Relaxed structures: InP

In strained InP, one In atom in 16 was replaced by Zn or Sn. All runs used one cell of 32 atoms, in which the atoms and the lattice normal to the strained plane relaxed.

Zn substituting for In in InP (I-4m2), under +2% of biaxial strain in the (001) plane, 1 in 16, relaxed in PBEsol (VASP):
{"group": "I-42m", "cell": {"a": 11.974, "c": 11.352}, "sites": [["In", "2b", 0, 0, 0.5], ["In", "4c", 0, 0.5, 0], ["In", "8i", 0.2472, 0.2472, 0.002], ["In", "16j", 0.0018, 0.247, 0.247], ["P", "8i", 0.1178, 0.1178, 0.117], ["P", "8i", 0.1257, 0.1257, 0.6251], ["P", "16j", 0.1252, 0.3744, 0.3741], ["Zn", "2a", 0, 0, 0]]}

Sn substituting for In in InP (I-4m2), under +2% of biaxial strain in the (001) plane, 1 in 16, relaxed in PBEsol (VASP):
{"group": "I-42m", "cell": {"a": 11.974, "c": 11.582}, "sites": [["In", "2b", 0, 0, 0.5], ["In", "4c", 0, 0.5, 0], ["In", "8i", 0.2495, 0.2495, 0.4979], ["In", "16j", 0.0022, 0.2505, 0.7494], ["P", "8i", 0.1248, 0.1248, 0.1251], ["P", "8i", 0.1253, 0.1253, 0.6244], ["P", "16j", 0.1244, 0.3746, 0.3746], ["Sn", "2a", 0, 0, 0]]}
